Monoclinic Mo2InGaO6 from first principles

This crystal was built from MoAlO3 (P21/m) by replacing Al by Ga, then replacing 50% of the Ga by In in an ordered pattern.

Structure relaxed by r2SCAN in our DFT code. Relaxed separately: PBEsol (our DFT code).

Computing times, on virtual CPUs of a shared AMD EPYC server
Method | k-points | One run
r2SCAN (our DFT code) | 6×9×4 | 3.2 min on 1 CPU
PBEsol (our DFT code) | 6×9×4 | 1.9 min on 1 CPU
SCAN (VASP) | 6×9×4 | not given
HSE12s (our DFT code) | 6×9×4 | 2.4 min on 8 CPUs
HSE06 (our DFT code) | 6×9×4 | 2.5 min on 8 CPUs
PBEsol+DMFT (w2dynamics) | 12×6×4 | not given
One run is the wall time to compute the 10-atom cell from scratch, at fixed geometry with those k-points, plus any analysis of its bands, orbitals and charges, which differs between methods. DMFT's k-points and times are for primitive cells, which can have fewer atoms, and one run covers its bands and all the iterations of its loop.

An atom moved by 1.2 Å as the cell relaxed, so its bonds may not be those that it was built with. The cell's proportions changed by 37% as it relaxed. r2SCAN often misses the gap of magnetic compounds like this one. Bulk Mo2InGaO6 was computed with parallel spins. At its relaxed geometry under PBEsol, the lower of two antiparallel starts ends within 15 meV per magnetic atom, so the true order is left open.

The crystal is monoclinic (Pm). Its primitive cell in fractional coordinates:
a, b, c = 5.283, 3.215, 8.839 Å; α, β, γ = 90°, 120.57°, 90°
O 0.2735 0.75 0.3946
O 0.6552 0.25 0.6055
O 0.7251 0.75 0.3678
O 0.2929 0.25 0.7299
O 0.8879 0.75 0.8509
O 0.3717 0.25 0.0841
In 0.7798 0.75 0.1325
Ga 0.072 0.25 0.8443
Mo 0.4616 0.75 0.6548
Mo 0.4804 0.25 0.3357

Method | Formation energy (eV/atom) | Spin moment per atom (μB) | Volume per atom (Å³) | Bulk modulus (GPa)
r2SCAN | −1.659 | 0.40 | 12.93 | n/a
PBEsol | −1.481 | 0.37 | 12.92 | 85

It has no band gap in r2SCAN, and the states at the Fermi level are mainly Mo d and O p. Local-orbital LDA in the program CP2K disagrees on the spin moment per atom, giving 0.18 μB. PBEsol in the program VASP has no result, as it relaxes the crystal to another structure. r2SCAN+rVV10 in our DFT code has no result, as its relaxation didn't settle in 14 steps. Dynamical mean-field theory (PBEsol+DMFT in w2dynamics; U = 3.7 eV and J = 0.53 eV on Mo d; a static U of 8 eV on O p) describes the paramagnet at 600 K. Such results depend on U and J, and some true Mott insulators stay metals. The paramagnet is a bad metal, in which d electrons of Mo scatter too strongly to form quasiparticles, so it has no mass enhancement. It has unscreened d moments of up to 1.8 μB.

At 0 K, r2SCAN finds it unstable, with imaginary vibration at the zone centre (down to 78i cm⁻¹), though PBEsol finds no imaginary vibration at the zone centre.